Relaxed structures: InGa7Te4S4

In InGa7Te4S4, one Te atom in 12 (site 2 of 4) was replaced by As, Br or I. All runs used one cell of 48 atoms, in which the atoms and the lattice relaxed.

InGa7Te4S4 (P3m1), relaxed in r2SCAN+D3(BJ):
{"group": "P3m1", "cell": {"a": 3.864, "c": 32.758}, "sites": [["Ga", "1a", 0, 0, 0.1694], ["Ga", "1a", 0, 0, 0.5895], ["Ga", "1a", 0, 0, 0.6632], ["Ga", "1b", "1/3", "2/3", 0.3423], ["Ga", "1b", "1/3", "2/3", 0.4164], ["Ga", "1b", "1/3", "2/3", 0.8355], ["Ga", "1b", "1/3", "2/3", 0.9101], ["In", "1a", 0, 0, 0.0899], ["S", "1a", 0, 0, 0.445], ["S", "1a", 0, 0, 0.8072], ["S", "1a", 0, 0, 0.9386], ["S", "1b", "1/3", "2/3", 0.1983], ["Te", "1a", 0, 0, 0.3013], ["Te", "1b", "1/3", "2/3", 0.0405], ["Te", "1b", "1/3", "2/3", 0.5484], ["Te", "1b", "1/3", "2/3", 0.7044]]}

InGa7Te4S4 (P3m1), relaxed in rVV10:
{"group": "P3m1", "cell": {"a": 3.951, "c": 32.667}, "sites": [["Ga", "1a", 0, 0, 0.336], ["Ga", "1a", 0, 0, 0.4114], ["Ga", "1a", 0, 0, 0.8294], ["Ga", "1b", "1/3", "2/3", 0.0891], ["Ga", "1b", "1/3", "2/3", 0.1655], ["Ga", "1b", "1/3", "2/3", 0.5827], ["Ga", "1b", "1/3", "2/3", 0.6586], ["In", "1a", 0, 0, 0.9108], ["S", "1a", 0, 0, 0.06], ["S", "1a", 0, 0, 0.1941], ["S", "1a", 0, 0, 0.5535], ["S", "1b", "1/3", "2/3", 0.8], ["Te", "1a", 0, 0, 0.7004], ["Te", "1b", "1/3", "2/3", 0.2939], ["Te", "1b", "1/3", "2/3", 0.4533], ["Te", "1b", "1/3", "2/3", 0.9613]]}

InGa7Te4S4 (P3m1), relaxed in r2SCAN+D3(BJ)-ATM:
{"group": "P3m1", "cell": {"a": 3.868, "c": 32.921}, "sites": [["Ga", "1a", 0, 0, 0.3369], ["Ga", "1a", 0, 0, 0.4103], ["Ga", "1a", 0, 0, 0.8308], ["Ga", "1b", "1/3", "2/3", 0.09], ["Ga", "1b", "1/3", "2/3", 0.1643], ["Ga", "1b", "1/3", "2/3", 0.5838], ["Ga", "1b", "1/3", "2/3", 0.6576], ["In", "1a", 0, 0, 0.91], ["S", "1a", 0, 0, 0.0617], ["S", "1a", 0, 0, 0.1924], ["S", "1a", 0, 0, 0.5554], ["S", "1b", "1/3", "2/3", 0.8021], ["Te", "1a", 0, 0, 0.6984], ["Te", "1b", "1/3", "2/3", 0.296], ["Te", "1b", "1/3", "2/3", 0.4511], ["Te", "1b", "1/3", "2/3", 0.9591]]}

InGa7Te4S4 (P3m1), relaxed in HSE06+D3(BJ):
{"group": "P3m1", "cell": {"a": 3.825, "c": 31.907}, "sites": [["Ga", "1a", 0, 0, 0.3361], ["Ga", "1a", 0, 0, 0.4116], ["Ga", "1a", 0, 0, 0.8297], ["Ga", "1b", "1/3", "2/3", 0.0886], ["Ga", "1b", "1/3", "2/3", 0.1652], ["Ga", "1b", "1/3", "2/3", 0.5827], ["Ga", "1b", "1/3", "2/3", 0.6587], ["In", "1a", 0, 0, 0.9109], ["S", "1a", 0, 0, 0.0592], ["S", "1a", 0, 0, 0.1943], ["S", "1a", 0, 0, 0.5532], ["S", "1b", "1/3", "2/3", 0.7998], ["Te", "1a", 0, 0, 0.7011], ["Te", "1b", "1/3", "2/3", 0.2936], ["Te", "1b", "1/3", "2/3", 0.454], ["Te", "1b", "1/3", "2/3", 0.9614]]}

As substituting for Te (site 2 of 4) in InGa7Te4S4 (P3m1), 1 in 12, relaxed in r2SCAN+D3(BJ):
{"group": "P31m", "cell": {"a": 6.683, "c": 32.399}, "sites": [["As", "1a", 0, 0, 0.2957], ["Ga", "1a", 0, 0, 0.0931], ["Ga", "1a", 0, 0, 0.1686], ["Ga", "1a", 0, 0, 0.5808], ["Ga", "1a", 0, 0, 0.6558], ["Ga", "2b", "1/3", "2/3", 0.093], ["Ga", "2b", "1/3", "2/3", 0.1685], ["Ga", "2b", "1/3", "2/3", 0.5809], ["Ga", "2b", "1/3", "2/3", 0.6558], ["Ga", "3c", 0, 0.3075, 0.3333], ["Ga", "3c", 0, 0.3298, 0.408], ["Ga", "3c", 0, 0.3333, 0.8308], ["In", "3c", 0, 0.3333, 0.9112], ["S", "1a", 0, 0, 0.8015], ["S", "2b", "1/3", "2/3", 0.8015], ["S", "3c", 0, 0.3331, 0.1968], ["S", "3c", 0, 0.3333, 0.064], ["S", "3c", 0, 0.3336, 0.552], ["Te", "1a", 0, 0, 0.451], ["Te", "1a", 0, 0, 0.9613], ["Te", "2b", "1/3", "2/3", 0.2961], ["Te", "2b", "1/3", "2/3", 0.4489], ["Te", "2b", "1/3", "2/3", 0.9613], ["Te", "3c", 0, 0.3333, 0.6973]]}

As substituting for Te (site 2 of 4) in InGa7Te4S4 (P3m1), 1 in 12, relaxed in r2SCAN+D3(BJ)-ATM:
{"group": "P31m", "cell": {"a": 6.691, "c": 32.545}, "sites": [["As", "1a", 0, 0, 0.2962], ["Ga", "1a", 0, 0, 0.0932], ["Ga", "1a", 0, 0, 0.1684], ["Ga", "1a", 0, 0, 0.581], ["Ga", "1a", 0, 0, 0.6557], ["Ga", "2b", "1/3", "2/3", 0.093], ["Ga", "2b", "1/3", "2/3", 0.1683], ["Ga", "2b", "1/3", "2/3", 0.5811], ["Ga", "2b", "1/3", "2/3", 0.6558], ["Ga", "3c", 0, 0.3077, 0.3334], ["Ga", "3c", 0, 0.3299, 0.4079], ["Ga", "3c", 0, 0.3333, 0.831], ["In", "3c", 0, 0.3333, 0.9111], ["S", "1a", 0, 0, 0.8018], ["S", "2b", "1/3", "2/3", 0.8018], ["S", "3c", 0, 0.3331, 0.1965], ["S", "3c", 0, 0.3333, 0.0642], ["S", "3c", 0, 0.3335, 0.5524], ["Te", "1a", 0, 0, 0.4507], ["Te", "1a", 0, 0, 0.9609], ["Te", "2b", "1/3", "2/3", 0.2964], ["Te", "2b", "1/3", "2/3", 0.4486], ["Te", "2b", "1/3", "2/3", 0.9608], ["Te", "3c", 0, 0.3333, 0.697]]}

As substituting for Te (site 2 of 4) in InGa7Te4S4 (P3m1), 1 in 12, relaxed in HSE06+D3(BJ):
{"group": "P31m", "cell": {"a": 6.562, "c": 32.004}, "sites": [["As", "1a", 0, 0, 0.2904], ["Ga", "1a", 0, 0, 0.0904], ["Ga", "1a", 0, 0, 0.1669], ["Ga", "1a", 0, 0, 0.5824], ["Ga", "1a", 0, 0, 0.6582], ["Ga", "2b", "1/3", "2/3", 0.0901], ["Ga", "2b", "1/3", "2/3", 0.1664], ["Ga", "2b", "1/3", "2/3", 0.5826], ["Ga", "2b", "1/3", "2/3", 0.6584], ["Ga", "3c", 0, 0.2999, 0.3341], ["Ga", "3c", 0, 0.3262, 0.4093], ["Ga", "3c", 0, 0.3333, 0.8298], ["In", "3c", 0, 0.3334, 0.9108], ["S", "1a", 0, 0, 0.7997], ["S", "2b", "1/3", "2/3", 0.7997], ["S", "3c", 0, 0.333, 0.0599], ["S", "3c", 0, 0.3338, 0.1958], ["S", "3c", 0, 0.3338, 0.5528], ["Te", "1a", 0, 0, 0.4562], ["Te", "1a", 0, 0, 0.9622], ["Te", "2b", "1/3", "2/3", 0.2946], ["Te", "2b", "1/3", "2/3", 0.4524], ["Te", "2b", "1/3", "2/3", 0.9622], ["Te", "3c", 0, 0.3331, 0.7012]]}

Br substituting for Te (site 2 of 4) in InGa7Te4S4 (P3m1), 1 in 12, relaxed in r2SCAN+D3(BJ):
{"group": "P31m", "cell": {"a": 6.684, "c": 32.719}, "sites": [["Br", "1a", 0, 0, 0.301], ["Ga", "1a", 0, 0, 0.0897], ["Ga", "1a", 0, 0, 0.1645], ["Ga", "1a", 0, 0, 0.5834], ["Ga", "1a", 0, 0, 0.6577], ["Ga", "2b", "1/3", "2/3", 0.0898], ["Ga", "2b", "1/3", "2/3", 0.1646], ["Ga", "2b", "1/3", "2/3", 0.5835], ["Ga", "2b", "1/3", "2/3", 0.6577], ["Ga", "3c", 0, 0.3333, 0.83], ["Ga", "3c", 0, 0.3365, 0.4116], ["Ga", "3c", 0, 0.3517, 0.3373], ["In", "3c", 0, 0.3333, 0.9096], ["S", "1a", 0, 0, 0.801], ["S", "2b", "1/3", "2/3", 0.801], ["S", "3c", 0, 0.3326, 0.1934], ["S", "3c", 0, 0.3333, 0.5545], ["S", "3c", 0, 0.3336, 0.0616], ["Te", "1a", 0, 0, 0.4513], ["Te", "1a", 0, 0, 0.9591], ["Te", "2b", "1/3", "2/3", 0.2923], ["Te", "2b", "1/3", "2/3", 0.4534], ["Te", "2b", "1/3", "2/3", 0.9591], ["Te", "3c", 0, 0.3333, 0.6987]]}

Br substituting for Te (site 2 of 4) in InGa7Te4S4 (P3m1), 1 in 12, relaxed in rVV10:
{"group": "P31m", "cell": {"a": 6.835, "c": 32.669}, "sites": [["Br", "1a", 0, 0, 0.2999], ["Ga", "1a", 0, 0, 0.0887], ["Ga", "1a", 0, 0, 0.1653], ["Ga", "1a", 0, 0, 0.5827], ["Ga", "1a", 0, 0, 0.6587], ["Ga", "2b", "1/3", "2/3", 0.0886], ["Ga", "2b", "1/3", "2/3", 0.1651], ["Ga", "2b", "1/3", "2/3", 0.5828], ["Ga", "2b", "1/3", "2/3", 0.6587], ["Ga", "3c", 0, 0.3333, 0.8291], ["Ga", "3c", 0, 0.3364, 0.4129], ["Ga", "3c", 0, 0.354, 0.3365], ["In", "3c", 0, 0.3334, 0.9105], ["S", "1a", 0, 0, 0.7993], ["S", "2b", "1/3", "2/3", 0.7994], ["S", "3c", 0, 0.3328, 0.1945], ["S", "3c", 0, 0.3333, 0.5531], ["S", "3c", 0, 0.3339, 0.0599], ["Te", "1a", 0, 0, 0.4532], ["Te", "1a", 0, 0, 0.9607], ["Te", "2b", "1/3", "2/3", 0.2897], ["Te", "2b", "1/3", "2/3", 0.4554], ["Te", "2b", "1/3", "2/3", 0.9607], ["Te", "3c", 0, 0.3334, 0.7004]]}

Br substituting for Te (site 2 of 4) in InGa7Te4S4 (P3m1), 1 in 12, relaxed in r2SCAN+D3(BJ)-ATM:
{"group": "P31m", "cell": {"a": 6.691, "c": 32.871}, "sites": [["Br", "1a", 0, 0, 0.3015], ["Ga", "1a", 0, 0, 0.0899], ["Ga", "1a", 0, 0, 0.1644], ["Ga", "1a", 0, 0, 0.5836], ["Ga", "1a", 0, 0, 0.6575], ["Ga", "2b", "1/3", "2/3", 0.09], ["Ga", "2b", "1/3", "2/3", 0.1645], ["Ga", "2b", "1/3", "2/3", 0.5836], ["Ga", "2b", "1/3", "2/3", 0.6575], ["Ga", "3c", 0, 0.3333, 0.8302], ["Ga", "3c", 0, 0.337, 0.4114], ["Ga", "3c", 0, 0.3522, 0.3374], ["In", "3c", 0, 0.3333, 0.9095], ["S", "1a", 0, 0, 0.8013], ["S", "2b", "1/3", "2/3", 0.8013], ["S", "3c", 0, 0.3327, 0.1931], ["S", "3c", 0, 0.3333, 0.5547], ["S", "3c", 0, 0.3336, 0.062], ["Te", "1a", 0, 0, 0.4507], ["Te", "1a", 0, 0, 0.9587], ["Te", "2b", "1/3", "2/3", 0.2925], ["Te", "2b", "1/3", "2/3", 0.4531], ["Te", "2b", "1/3", "2/3", 0.9587], ["Te", "3c", 0, 0.3333, 0.6983]]}

I substituting for Te (site 2 of 4) in InGa7Te4S4 (P3m1), 1 in 12, relaxed in r2SCAN+D3(BJ):
{"group": "P31m", "cell": {"a": 6.693, "c": 32.697}, "sites": [["Ga", "1a", 0, 0, 0.089], ["Ga", "1a", 0, 0, 0.1637], ["Ga", "1a", 0, 0, 0.5839], ["Ga", "1a", 0, 0, 0.6582], ["Ga", "2b", "1/3", "2/3", 0.0891], ["Ga", "2b", "1/3", "2/3", 0.1639], ["Ga", "2b", "1/3", "2/3", 0.5838], ["Ga", "2b", "1/3", "2/3", 0.6581], ["Ga", "3c", 0, 0.3333, 0.8299], ["Ga", "3c", 0, 0.3352, 0.4124], ["Ga", "3c", 0, 0.3595, 0.3384], ["I", "1a", 0, 0, 0.2962], ["In", "3c", 0, 0.3333, 0.9096], ["S", "1a", 0, 0, 0.8009], ["S", "2b", "1/3", "2/3", 0.8009], ["S", "3c", 0, 0.3328, 0.1928], ["S", "3c", 0, 0.3332, 0.5548], ["S", "3c", 0, 0.3335, 0.0612], ["Te", "1a", 0, 0, 0.4524], ["Te", "1a", 0, 0, 0.959], ["Te", "2b", "1/3", "2/3", 0.2923], ["Te", "2b", "1/3", "2/3", 0.4538], ["Te", "2b", "1/3", "2/3", 0.959], ["Te", "3c", 0, 0.3334, 0.6991]]}

I substituting for Te (site 2 of 4) in InGa7Te4S4 (P3m1), 1 in 12, relaxed in rVV10:
{"group": "P31m", "cell": {"a": 6.86, "c": 32.657}, "sites": [["Ga", "1a", 0, 0, 0.0878], ["Ga", "1a", 0, 0, 0.1644], ["Ga", "1a", 0, 0, 0.5832], ["Ga", "1a", 0, 0, 0.6592], ["Ga", "2b", "1/3", "2/3", 0.0879], ["Ga", "2b", "1/3", "2/3", 0.1645], ["Ga", "2b", "1/3", "2/3", 0.5832], ["Ga", "2b", "1/3", "2/3", 0.6592], ["Ga", "3c", 0, 0.3333, 0.829], ["Ga", "3c", 0, 0.3374, 0.4139], ["Ga", "3c", 0, 0.3608, 0.3375], ["I", "1a", 0, 0, 0.2948], ["In", "3c", 0, 0.3333, 0.9104], ["S", "1a", 0, 0, 0.7993], ["S", "2b", "1/3", "2/3", 0.7993], ["S", "3c", 0, 0.3331, 0.1937], ["S", "3c", 0, 0.3332, 0.5536], ["S", "3c", 0, 0.3338, 0.0595], ["Te", "1a", 0, 0, 0.4536], ["Te", "1a", 0, 0, 0.9603], ["Te", "2b", "1/3", "2/3", 0.2904], ["Te", "2b", "1/3", "2/3", 0.4564], ["Te", "2b", "1/3", "2/3", 0.9603], ["Te", "3c", 0, 0.3334, 0.7007]]}

I substituting for Te (site 2 of 4) in InGa7Te4S4 (P3m1), 1 in 12, relaxed in r2SCAN+D3(BJ)-ATM:
{"group": "P31m", "cell": {"a": 6.701, "c": 32.848}, "sites": [["Ga", "1a", 0, 0, 0.0893], ["Ga", "1a", 0, 0, 0.1638], ["Ga", "1a", 0, 0, 0.5839], ["Ga", "1a", 0, 0, 0.6579], ["Ga", "2b", "1/3", "2/3", 0.0895], ["Ga", "2b", "1/3", "2/3", 0.164], ["Ga", "2b", "1/3", "2/3", 0.5838], ["Ga", "2b", "1/3", "2/3", 0.6579], ["Ga", "3c", 0, 0.3333, 0.8301], ["Ga", "3c", 0, 0.3355, 0.4122], ["Ga", "3c", 0, 0.3596, 0.3385], ["I", "1a", 0, 0, 0.2965], ["In", "3c", 0, 0.3333, 0.9095], ["S", "1a", 0, 0, 0.8012], ["S", "2b", "1/3", "2/3", 0.8013], ["S", "3c", 0, 0.3328, 0.1927], ["S", "3c", 0, 0.3332, 0.555], ["S", "3c", 0, 0.3335, 0.0616], ["Te", "1a", 0, 0, 0.4518], ["Te", "1a", 0, 0, 0.9587], ["Te", "2b", "1/3", "2/3", 0.2926], ["Te", "2b", "1/3", "2/3", 0.4535], ["Te", "2b", "1/3", "2/3", 0.9586], ["Te", "3c", 0, 0.3334, 0.6986]]}
